Relaxed structures: HfZr2Pt3Zn3

In HfZr2Pt3Zn3, every Zn atom was replaced by Ga, In or Sn. Each began in the structure of HfZr2Pt3Zn3, and the atoms and the lattice relaxed within its symmetry.

HfZr2Pt3Zn3 (Amm2), relaxed in BEEF-vdW (VASP):
{"group": "Amm2", "cell": {"a": 3.513, "b": 12.529, "c": 7.27}, "sites": [["Hf", "2a", 0, 0, 0.3944], ["Pt", "2a", 0, 0, 0.0033], ["Pt", "4e", 0.5, 0.1646, 0.4986], ["Zn", "2b", 0.5, 0, 0.7329], ["Zn", "4e", 0.5, 0.1352, 0.1338], ["Zr", "4d", 0, 0.1977, 0.8023]]}

HfZr2Pt3Ga3 (Amm2), unstable to distortion according to a learned potential, relaxed in PBEsol (our DFT code) (doubtful: two programs disagree under PBEsol):
{"group": "Amm2", "cell": {"a": 3.538, "b": 12.271, "c": 7.117}, "sites": [["Ga", "2b", 0.5, 0, 0.7358], ["Ga", "4e", 0.5, 0.1337, 0.1324], ["Hf", "2a", 0, 0, 0.3955], ["Pt", "2a", 0, 0, 0.0028], ["Pt", "4e", 0.5, 0.1649, 0.4987], ["Zr", "4d", 0, 0.1978, 0.8019]]}

HfZr2Pt3Ga3 (Amm2), unstable to distortion according to a learned potential, relaxed in BEEF-vdW (VASP):
{"group": "Amm2", "cell": {"a": 3.567, "b": 12.479, "c": 7.241}, "sites": [["Ga", "2b", 0.5, 0, 0.7348], ["Ga", "4e", 0.5, 0.1346, 0.1327], ["Hf", "2a", 0, 0, 0.3945], ["Pt", "2a", 0, 0, 0.0039], ["Pt", "4e", 0.5, 0.1642, 0.4982], ["Zr", "4d", 0, 0.1971, 0.8025]]}

HfZr2Pt3Ga3 (Amm2), unstable to distortion according to a learned potential, relaxed in HSE06 (our DFT code):
{"group": "Amm2", "cell": {"a": 3.563, "b": 12.329, "c": 7.152}, "sites": [["Ga", "2b", 0.5, 0, 0.7364], ["Ga", "4e", 0.5, 0.1329, 0.1321], ["Hf", "2a", 0, 0, 0.3963], ["Pt", "2a", 0, 0, 0.002], ["Pt", "4e", 0.5, 0.1653, 0.499], ["Zr", "4d", 0, 0.1983, 0.8016]]}

HfZr2Pt3In3 (Amm2), unstable to distortion according to a learned potential, relaxed in PBEsol (our DFT code):
{"group": "Amm2", "cell": {"a": 3.584, "b": 12.835, "c": 7.444}, "sites": [["Hf", "2a", 0, 0, 0.3962], ["In", "2b", 0.5, 0, 0.733], ["In", "4e", 0.5, 0.1365, 0.1335], ["Pt", "2a", 0, 0, 0.004], ["Pt", "4e", 0.5, 0.1639, 0.498], ["Zr", "4d", 0, 0.1977, 0.8019]]}

HfZr2Pt3In3 (Amm2), unstable to distortion according to a learned potential, relaxed in BEEF-vdW (VASP):
{"group": "Amm2", "cell": {"a": 3.521, "b": 13.237, "c": 7.678}, "sites": [["Hf", "2a", 0, 0, 0.3927], ["In", "2b", 0.5, 0, 0.7315], ["In", "4e", 0.5, 0.1401, 0.134], ["Pt", "2a", 0, 0, 0.0071], ["Pt", "4e", 0.5, 0.1611, 0.4959], ["Zr", "4d", 0, 0.1946, 0.8045]]}

HfZr2Pt3In3 (Amm2), unstable to distortion according to a learned potential, relaxed in HSE06 (our DFT code):
{"group": "Amm2", "cell": {"a": 3.636, "b": 12.855, "c": 7.46}, "sites": [["Hf", "2a", 0, 0, 0.3981], ["In", "2b", 0.5, 0, 0.7341], ["In", "4e", 0.5, 0.135, 0.133], ["Pt", "2a", 0, 0, 0.0027], ["Pt", "4e", 0.5, 0.1648, 0.4984], ["Zr", "4d", 0, 0.1992, 0.8011]]}

HfZr2Pt3Sn3 (Amm2), unstable to distortion according to a learned potential, relaxed in PBEsol (our DFT code):
{"group": "Amm2", "cell": {"a": 4.001, "b": 12.239, "c": 7.142}, "sites": [["Hf", "2a", 0, 0, 0.4023], ["Pt", "2a", 0, 0, 0.0055], ["Pt", "4e", 0.5, 0.1628, 0.4959], ["Sn", "2b", 0.5, 0, 0.7376], ["Sn", "4e", 0.5, 0.1353, 0.1297], ["Zr", "4d", 0, 0.2009, 0.8017]]}

HfZr2Pt3Sn3 (Amm2), unstable to distortion according to a learned potential, relaxed in BEEF-vdW (VASP):
{"group": "Amm2", "cell": {"a": 4.046, "b": 12.436, "c": 7.264}, "sites": [["Hf", "2a", 0, 0, 0.4021], ["Pt", "2a", 0, 0, 0.0077], ["Pt", "4e", 0.5, 0.1616, 0.4948], ["Sn", "2b", 0.5, 0, 0.7385], ["Sn", "4e", 0.5, 0.1362, 0.1287], ["Zr", "4d", 0, 0.2005, 0.8023]]}

HfZr2Pt3Sn3 (Amm2), unstable to distortion according to a learned potential, relaxed in HSE06 (our DFT code):
{"group": "Amm2", "cell": {"a": 4.052, "b": 12.245, "c": 7.135}, "sites": [["Hf", "2a", 0, 0, 0.4029], ["Pt", "2a", 0, 0, 0.0037], ["Pt", "4e", 0.5, 0.1641, 0.4973], ["Sn", "2b", 0.5, 0, 0.7371], ["Sn", "4e", 0.5, 0.1343, 0.1308], ["Zr", "4d", 0, 0.2017, 0.8]]}

HfZr2Pt3Sn3 (Amm2), held on the lattice of HfZr2Pt3Zn3, relaxed in r2SCAN (our DFT code):
{"group": "Amm2", "cell": {"a": 3.516, "b": 12.345, "c": 7.163}, "sites": [["Hf", "2a", 0, 0, 0.3939], ["Pt", "2a", 0, 0, 0.0123], ["Pt", "4e", 0.5, 0.1587, 0.4927], ["Sn", "2b", 0.5, 0, 0.7361], ["Sn", "4e", 0.5, 0.1423, 0.1299], ["Zr", "4d", 0, 0.1935, 0.8062]]}

HfZr2Pt3Sn3 (Amm2), held on the lattice of HfZr2Pt3Zn3, relaxed in PBEsol (our DFT code):
{"group": "Amm2", "cell": {"a": 3.469, "b": 12.309, "c": 7.134}, "sites": [["Hf", "2a", 0, 0, 0.3917], ["Pt", "2a", 0, 0, 0.0099], ["Pt", "4e", 0.5, 0.16, 0.4942], ["Sn", "2b", 0.5, 0, 0.7336], ["Sn", "4e", 0.5, 0.1419, 0.1316], ["Zr", "4d", 0, 0.1934, 0.8066]]}

HfZr2Pt3Sn3 (Amm2), held on the lattice of HfZr2Pt3Zn3, relaxed in BEEF-vdW (VASP):
{"group": "Amm2", "cell": {"a": 3.513, "b": 12.529, "c": 7.27}, "sites": [["Hf", "2a", 0, 0, 0.3912], ["Pt", "2a", 0, 0, 0.0124], ["Pt", "4e", 0.5, 0.1586, 0.4929], ["Sn", "2b", 0.5, 0, 0.7346], ["Sn", "4e", 0.5, 0.1432, 0.131], ["Zr", "4d", 0, 0.1927, 0.8069]]}

HfZr2Pt3Sn3 (Amm2), held on the lattice of HfZr2Pt3Zn3, relaxed in HSE06 (our DFT code):
{"group": "Amm2", "cell": {"a": 3.505, "b": 12.39, "c": 7.191}, "sites": [["Hf", "2a", 0, 0, 0.3925], ["Pt", "2a", 0, 0, 0.0104], ["Pt", "4e", 0.5, 0.159, 0.4934], ["Sn", "2b", 0.5, 0, 0.7354], ["Sn", "4e", 0.5, 0.1421, 0.1303], ["Zr", "4d", 0, 0.1933, 0.8071]]}
